Relaxed structures: PrC3O6H3

In PrC3O6H3, one O atom in 12 (3-fold site) was replaced by N, F or P. All runs used one cell of 26 atoms, in which the atoms and the lattice relaxed.

PrC3O6H3 (R3m), spin-polarized, relaxed in r2SCAN (our DFT code):
{"group": "R3m", "cell": {"a": 10.625, "c": 4.09}, "sites": [["C", "9b", 0.1805, 0.3611, 0.1979], ["H", "9b", 0.0093, 0.5046, 0.1198], ["O", "9b", 0.0648, 0.5324, 0.6409], ["O", "9b", 0.1693, 0.0847, 0.4847], ["Pr", "3a", 0, 0, 0.9875]]}

PrC3O6H3 (R3m), spin-polarized, relaxed in HSEsol (our DFT code):
{"group": "R3m", "cell": {"a": 10.548, "c": 4.04}, "sites": [["C", "9b", 0.1804, 0.3608, 0.1973], ["H", "9b", 0.0103, 0.5052, 0.123], ["O", "9b", 0.0652, 0.5326, 0.6391], ["O", "9b", 0.1695, 0.0848, 0.4842], ["Pr", "3a", 0, 0, 0.987]]}

PrC3O6H3 (R3m), spin-polarized, relaxed in HSE06 (our DFT code):
{"group": "R3m", "cell": {"a": 10.652, "c": 4.094}, "sites": [["C", "9b", 0.1805, 0.361, 0.1971], ["H", "9b", 0.0095, 0.5048, 0.1182], ["O", "9b", 0.0645, 0.5323, 0.642], ["O", "9b", 0.1702, 0.0851, 0.4855], ["Pr", "3a", 0, 0, 0.9891]]}

N substituting for O (3-fold site) in PrC3O6H3 (R3m), 1 in 12, spin-polarized, relaxed in PBEsol (our DFT code):
26
Lattice="5.2877 3.1087 -2.6568 5.2223 -3.0151 2.6347 -0.0484 -6.1337 -2.6568" pbc="T T T"
C 2.836 -4.46 -3.457
C 7.653 -4.418 -3.466
C 5.28 -0.226 -3.457
O 3.91 -3.812 -3.253
O 5.256 -1.48 -3.253
O 6.568 -3.792 -3.239
O 8.41 -4.855 -2.568
O 2.091 -4.904 -2.544
O 5.293 0.641 -2.544
C 5.163 -6.305 -2.122
C 2.395 -1.383 -2.12
C 8.042 -1.319 -2.122
O 5.148 -5.439 -1.216
Pr 5.23 -3.019 -1.201
O 3.219 -1.858 -1.234
O 7.285 -1.739 -1.216
H 2.486 -4.607 -0.529
H 7.919 -4.572 -0.546
H 5.233 0.15 -0.529
Pr 0.059 -0.034 0.012
H 5.232 -6.006 0.777
O 3.837 -3.796 0.756
N 6.518 -3.763 0.751
H 2.691 -1.553 0.778
H 7.818 -1.528 0.777
O 5.206 -1.425 0.756

P substituting for O (3-fold site) in PrC3O6H3 (R3m), 1 in 12, spin-polarized, relaxed in PBEsol (our DFT code):
26
Lattice="5.4277 2.7939 -2.7591 5.6863 -3.283 2.7156 0.2942 -6.0975 -2.7591" pbc="T T T"
C 8.273 -4.776 -3.609
C 3.133 -4.486 -3.563
C 5.451 -0.471 -3.563
O 4.337 -4.072 -3.419
O 7.186 -4.149 -3.372
O 5.695 -1.72 -3.419
Pr 11.272 -6.508 -2.685
O 9.061 -5.232 -2.742
O 2.385 -4.84 -2.622
O 5.384 0.354 -2.622
C 5.817 -6.616 -2.22
C 3.048 -1.76 -2.229
C 8.638 -1.73 -2.22
Pr 5.767 -3.33 -1.424
O 5.619 -5.738 -1.341
O 3.853 -2.225 -1.342
O 7.778 -1.997 -1.341
H 8.982 -5.186 -0.583
H 2.963 -4.717 -0.528
H 5.567 -0.208 -0.528
P 7.292 -4.21 0.783
O 4.356 -4.03 0.785
O 5.668 -1.757 0.785
H 2.809 -1.622 0.833
H 5.545 -6.2 0.867
H 8.142 -1.702 0.867

P substituting for O (3-fold site) in PrC3O6H3 (R3m), 1 in 12, spin-polarized, relaxed in r2SCAN (VASP) (doubtful):
26
Lattice="5.4831 2.7351 -2.7769 5.8517 -3.3785 2.7776 0.3729 -6.1161 -2.7769" pbc="T T T"
C 8.466 -4.888 -3.609
C 3.213 -4.507 -3.589
C 5.51 -0.529 -3.589
O 4.439 -4.149 -3.455
O 5.813 -1.77 -3.455
O 7.381 -4.261 -3.368
H 3.422 -1.976 -3.238
Pr 11.504 -6.642 -2.678
O 9.263 -5.348 -2.745
O 2.487 -4.931 -2.659
O 5.513 0.311 -2.659
C 6.023 -6.741 -2.222
C 3.172 -1.832 -2.178
C 8.849 -1.845 -2.222
Pr 5.921 -3.418 -1.461
O 5.793 -5.87 -1.345
O 3.959 -2.285 -1.273
O 7.98 -2.082 -1.345
H 3.116 -4.76 -0.5
H 5.68 -0.318 -0.5
P 7.589 -4.381 0.793
O 4.535 -4.136 0.803
O 5.85 -1.859 0.803
H 2.868 -1.656 0.881
H 5.588 -6.325 0.955
H 8.272 -1.677 0.955

P substituting for O (3-fold site) in PrC3O6H3 (R3m), 1 in 12, spin-polarized, relaxed in HSEsol (our DFT code):
26
Lattice="5.4362 2.7088 -2.7676 5.7928 -3.3445 2.7523 0.3722 -6.0623 -2.7676" pbc="T T T"
C 8.402 -4.851 -3.6
C 3.185 -4.479 -3.582
C 5.472 -0.519 -3.582
O 4.393 -4.109 -3.456
O 5.755 -1.75 -3.456
O 7.329 -4.231 -3.368
H 3.4 -1.963 -3.228
Pr 11.398 -6.581 -2.694
O 9.187 -5.304 -2.743
O 2.47 -4.891 -2.657
O 5.471 0.307 -2.657
C 5.965 -6.671 -2.208
C 3.151 -1.819 -2.166
C 8.76 -1.83 -2.208
Pr 5.863 -3.385 -1.495
O 5.742 -5.801 -1.346
O 3.928 -2.268 -1.268
O 7.895 -2.072 -1.346
H 3.073 -4.717 -0.499
H 5.622 -0.303 -0.499
P 7.511 -4.336 0.772
O 4.474 -4.098 0.808
O 5.786 -1.826 0.808
H 5.557 -6.242 0.924
H 8.184 -1.692 0.924
H 2.856 -1.649 0.871
